Relaxed structures: Bi3InSb2Te9

One point defect at a time was put into a sheet of Bi3InSb2Te9: Te vacancy (site 2 of 9); Te vacancy (site 7 of 9). The perfect cell has 30 atoms. Its lattice was held, and the atoms relaxed.

A sheet of Bi3InSb2Te9, relaxed in HSE06:
30
Lattice="11.4745 0.0192 0 -1.6345 8.4674 0 0 0 20.6437" pbc="T T F"
Te 4.841 0.935 6.588
Te 8.241 3.781 6.6
Te 4.024 5.168 6.588
Te 7.424 8.015 6.6
Te 0.981 2.38 6.714
Te 0.164 6.613 6.714
Sb 2.528 0.486 8.325
Bi 5.744 3.306 8.271
Sb 1.711 4.72 8.325
Bi 4.926 7.54 8.271
Bi 9.84 1.9 8.387
Bi 9.023 6.134 8.387
Te 7.366 1.423 10.299
Te 6.549 5.656 10.299
Te 0.062 0.009 10.354
Te 3.365 2.841 10.444
Te -0.755 4.243 10.354
Te 2.548 7.074 10.444
Bi 8.203 3.779 12.307
Bi 7.386 8.012 12.307
In 4.761 0.929 12.36
Sb 0.782 2.344 12.416
In 3.943 5.162 12.36
Sb -0.035 6.577 12.416
Te 5.622 3.297 13.829
Te 4.805 7.53 13.829
Te 2.383 0.456 14.017
Te 9.88 1.907 14.047
Te 1.566 4.689 14.017
Te 9.063 6.14 14.047

A sheet of Bi3InSb2Te9, relaxed in r2SCAN:
30
Lattice="11.5147 0.0144 0 -1.6439 8.5159 0 0 0 20.6437" pbc="T T F"
Te 4.851 0.937 6.573
Te 8.265 3.799 6.576
Te 4.03 5.195 6.573
Te 7.443 8.057 6.576
Te 0.957 2.387 6.69
Te 0.135 6.645 6.69
Sb 2.522 0.484 8.326
Bi 5.757 3.322 8.267
Sb 1.7 4.742 8.326
Bi 4.935 7.58 8.267
Bi 9.879 1.908 8.367
Bi 9.057 6.166 8.367
Te 7.367 1.423 10.322
Te 6.545 5.681 10.322
Te 0.051 0.008 10.353
Te 3.362 2.852 10.431
Te -0.771 4.266 10.353
Te 2.54 7.11 10.431
In 4.825 0.942 12.341
Bi 8.229 3.795 12.339
In 4.003 5.2 12.341
Bi 7.407 8.053 12.339
Sb 0.798 2.359 12.418
Sb -0.024 6.617 12.418
Te 5.636 3.311 13.863
Te 4.814 7.569 13.863
Te 2.428 0.465 14.012
Te 1.606 4.723 14.012
Te 9.92 1.914 14.079
Te 9.098 6.172 14.079

A neutral Te vacancy (site 2 of 9) in a sheet of Bi3InSb2Te9, 30-atom cell, relaxed in HSE06:
29
Lattice="11.4745 0.0192 0 -1.6345 8.4674 0 0 0 20.6437" pbc="T T F"
Te 4.809 0.863 6.568
Te 8.262 3.706 6.625
Te 4.042 5.109 6.571
Te 7.451 8.068 6.648
Te 1.01 2.299 6.689
Te 0.16 6.535 6.704
Bi 5.763 3.263 8.242
Sb 2.531 0.398 8.318
Sb 1.757 4.706 8.276
Bi 8.92 6.177 8.331
Bi 4.895 7.526 8.286
Bi 10.04 1.976 8.452
Te 7.433 1.387 10.257
Te 6.532 5.604 10.264
Te 3.333 2.772 10.444
Te 2.523 7.004 10.399
Te -1.579 8.389 10.379
Te -0.689 4.305 10.52
In 5.134 1.023 11.978
Sb 0.603 2.478 12.284
Bi 7.402 7.982 12.325
Bi 8.155 3.842 12.356
In 3.819 5.156 12.412
Sb 0.008 6.831 12.754
Te 5.544 3.284 13.806
Te 4.694 7.582 13.773
Te 9.817 1.905 14.022
Te 1.447 4.719 14.042
Te 9.068 6.159 14.111

A neutral Te vacancy (site 2 of 9) in a sheet of Bi3InSb2Te9, 30-atom cell, relaxed in PBEsol:
29
Lattice="11.325 0.0012 0 -1.6264 8.4257 0 0 0 20.6437" pbc="T T F"
Te 4.749 0.932 6.611
Te 8.168 3.762 6.604
Te 3.953 5.117 6.565
Te 7.321 7.94 6.615
Te 0.998 2.22 6.65
Te 0.096 6.722 6.676
Bi 9.788 1.855 8.275
Bi 5.648 3.29 8.321
Sb 1.669 4.687 8.339
Bi 4.805 7.469 8.279
Sb 2.484 0.478 8.424
Bi 8.943 6.11 8.357
Te 7.264 1.397 10.319
Te 6.422 5.615 10.341
Te 0.039 0.008 10.382
Te 3.243 2.916 10.357
Te 2.459 6.922 10.358
Te -0.672 4.246 10.541
In 4.845 0.942 12.13
Sb 0.777 2.328 12.369
Bi 7.999 3.741 12.363
In 3.935 5.151 12.369
Sb -0.032 6.563 12.352
Bi 7.237 7.935 12.381
Te 5.475 3.271 13.896
Te 4.688 7.471 13.898
Te 9.765 1.892 14.049
Te 1.526 4.663 13.969
Te 8.981 6.084 14.05

A neutral Te vacancy (site 2 of 9) in a sheet of Bi3InSb2Te9, 30-atom cell, relaxed in r2SCAN:
29
Lattice="11.5147 0.0144 0 -1.6439 8.5159 0 0 0 20.6437" pbc="T T F"
Te 4.836 0.888 6.563
Te 8.296 3.75 6.592
Te 4.035 5.155 6.566
Te 7.448 8.102 6.598
Te 0.992 2.259 6.659
Te 0.122 6.661 6.672
Sb 2.525 0.415 8.324
Bi 5.767 3.301 8.257
Sb 1.718 4.709 8.302
Bi 8.986 6.226 8.288
Bi 4.893 7.565 8.283
Bi 10.02 1.949 8.397
Te 7.402 1.409 10.311
Te 6.553 5.648 10.295
Te 3.337 2.861 10.408
Te 2.524 7.009 10.393
Te -1.592 8.461 10.367
Te -0.71 4.306 10.493
In 5.05 0.941 12.07
Sb 0.649 2.494 12.289
Bi 8.169 3.841 12.39
In 3.93 5.17 12.383
Bi 7.413 8.024 12.36
Sb 0.054 6.874 12.697
Te 4.778 7.55 13.845
Te 5.566 3.263 13.856
Te 9.885 1.923 14.047
Te 1.511 4.765 14.017
Te 9.139 6.209 14.113

A neutral Te vacancy (site 7 of 9) in a sheet of Bi3InSb2Te9, 30-atom cell, relaxed in HSE06:
29
Lattice="11.4745 0.0192 0 -1.6345 8.4674 0 0 0 20.6437" pbc="T T F"
Te 8.174 3.754 6.593
Te 7.367 8.039 6.615
Te 1.046 2.361 6.736
Te 4.094 5.178 6.654
Te 0.202 6.67 6.743
Bi 4.824 7.766 8.249
Bi 9.834 1.942 8.311
Bi 5.693 3.045 8.275
Sb 1.771 4.746 8.252
Bi 8.939 6.086 8.363
Sb 2.378 0.439 8.524
Te 6.535 5.655 10.211
Te 0.118 0.027 10.291
Te 7.426 1.427 10.286
Te -0.744 4.252 10.366
Te 3.408 2.86 10.455
Te 2.602 7.091 10.487
Bi 8.223 3.841 12.249
Bi 7.333 7.936 12.328
In 4.745 0.938 12.358
In 3.912 5.114 12.39
Sb 0.007 6.574 12.417
Sb 0.774 2.368 12.467
Te 5.657 3.284 13.818
Te 4.834 7.507 13.834
Te 2.415 0.44 14.042
Te 9.885 1.905 13.995
Te 9.097 6.148 14.037
Te 1.549 4.717 14.071

A neutral Te vacancy (site 7 of 9) in a sheet of Bi3InSb2Te9, 30-atom cell, relaxed in PBEsol:
29
Lattice="11.325 0.0012 0 -1.6264 8.4257 0 0 0 20.6437" pbc="T T F"
Te 8.044 3.715 6.618
Te 3.977 5.135 6.64
Te 7.273 7.97 6.63
Te 0.99 2.341 6.752
Te 0.156 6.637 6.756
Bi 9.72 1.896 8.343
Bi 5.541 3.07 8.263
Bi 4.774 7.575 8.331
Sb 1.671 4.713 8.35
Bi 8.881 6.062 8.374
Sb 2.512 0.494 8.498
Te 6.341 5.575 10.199
Te 0.105 0.025 10.315
Te 7.232 1.419 10.342
Te 3.292 2.848 10.441
Te -0.75 4.234 10.366
Te 2.482 7.02 10.443
In 4.795 0.945 12.292
Bi 8.106 3.784 12.323
Bi 7.276 7.911 12.269
Sb 0.807 2.352 12.407
In 3.935 5.114 12.362
Sb 0.002 6.558 12.361
Te 4.743 7.466 13.831
Te 5.566 3.262 13.875
Te 2.443 0.456 13.977
Te 9.752 1.862 13.994
Te 1.555 4.697 14.02
Te 8.965 6.128 14.049

A neutral Te vacancy (site 7 of 9) in a sheet of Bi3InSb2Te9, 30-atom cell, relaxed in r2SCAN:
29
Lattice="11.5147 0.0144 0 -1.6439 8.5159 0 0 0 20.6437" pbc="T T F"
Te 8.198 3.772 6.576
Te 4.096 5.204 6.632
Te 7.392 8.077 6.597
Te 1.022 2.373 6.712
Te 0.177 6.7 6.719
Bi 4.842 7.774 8.25
Bi 9.867 1.946 8.302
Bi 5.697 3.078 8.259
Sb 1.752 4.767 8.252
Bi 8.983 6.118 8.352
Sb 2.395 0.444 8.511
Te 6.541 5.682 10.225
Te 0.107 0.024 10.295
Te 7.424 1.431 10.307
Te 3.404 2.873 10.447
Te -0.757 4.277 10.363
Te 2.586 7.125 10.469
In 4.807 0.95 12.337
Bi 8.247 3.851 12.287
In 3.96 5.15 12.372
Sb 0.011 6.614 12.422
Bi 7.364 7.988 12.351
Sb 0.79 2.383 12.477
Te 5.673 3.303 13.85
Te 4.84 7.546 13.852
Te 2.457 0.451 14.039
Te 9.924 1.913 14.027
Te 1.583 4.748 14.071
Te 9.127 6.182 14.066
